Relaxed structures: Ag5CuSn2

In Ag5CuSn2, one Ag atom in 20 (site 1 of 5) was replaced by Li or Au. All runs used one cell of 32 atoms, in which the atoms and the lattice relaxed.

Li substituting for Ag (site 1 of 5) in Ag5CuSn2 (Pm), 1 in 20, relaxed in PBEsol:
32
Lattice="4.9874 -4.6781 -5.9236 -4.9874 -4.6781 5.9236 -5.0293 -4.6781 -5.96" pbc="T T T"
Ag -1.643 -9.352 -8.93
Ag -0.887 -7.017 -7.409
Li -3.46 -11.695 -5.972
Sn -1.709 -9.37 -5.889
Ag -3.43 -7.017 -5.938
Ag 1.608 -7.017 -5.922
Sn -1.709 -4.664 -5.889
Sn 3.357 -4.668 -5.869
Ag -5.751 -11.695 -4.502
Cu -4.197 -9.349 -4.45
Ag -5.813 -7.017 -4.467
Ag -0.803 -7.017 -4.493
Cu -4.197 -4.686 -4.45
Cu 0.809 -4.68 -4.464
Sn -3.393 -11.695 -3.057
Ag -6.63 -9.361 -3.006
Ag -1.616 -9.354 -3.001
Sn -3.39 -7.017 -3.023
Sn 1.602 -7.017 -3.017
Ag -1.616 -4.68 -3.001
Ag -4.17 -9.361 -1.489
Ag -5.898 -7.017 -1.481
Ag -0.84 -7.017 -1.484
Ag -4.17 -4.674 -1.489
Ag 0.846 -4.69 -1.478
Ag -0.867 -2.339 -1.49
Ag -3.386 -7.017 0.003
Sn -1.63 -4.688 0.055
Ag -5.799 -7.017 1.442
Cu -4.179 -4.676 1.459
Sn -3.367 -7.017 2.897
Ag -4.142 -4.666 4.445

Au substituting for Ag (site 1 of 5) in Ag5CuSn2 (Pm), 1 in 20, relaxed in PBEsol:
32
Lattice="5.0282 -4.6729 -5.9046 -5.0282 -4.6729 5.9046 -5.0822 -4.6729 -5.9509" pbc="T T T"
Ag -1.667 -9.348 -8.919
Ag -0.892 -7.009 -7.408
Au -3.442 -11.682 -5.907
Sn -1.701 -9.353 -5.879
Ag -3.441 -7.009 -5.932
Ag 1.596 -7.009 -5.904
Sn -1.701 -4.665 -5.879
Sn 3.33 -4.68 -5.858
Ag -5.874 -11.682 -4.478
Cu -4.254 -9.353 -4.478
Ag -5.847 -7.009 -4.485
Cu -4.254 -4.666 -4.478
Ag -0.792 -7.009 -4.442
Cu 0.805 -4.673 -4.431
Sn -3.413 -11.682 -3.035
Ag -6.696 -9.344 -3.015
Ag -1.642 -9.346 -2.986
Sn -3.419 -7.009 -3.041
Sn 1.643 -7.009 -2.997
Ag -1.642 -4.673 -2.986
Ag -4.221 -9.345 -1.521
Ag -5.914 -7.009 -1.508
Ag -0.876 -7.009 -1.471
Ag -4.221 -4.673 -1.521
Ag 0.831 -4.672 -1.485
Ag -0.865 -2.336 -1.471
Ag -3.429 -7.009 -0.006
Sn -1.698 -4.666 0.047
Ag -5.809 -7.009 1.464
Cu -4.223 -4.673 1.474
Sn -3.389 -7.009 2.902
Ag -4.197 -4.674 4.42
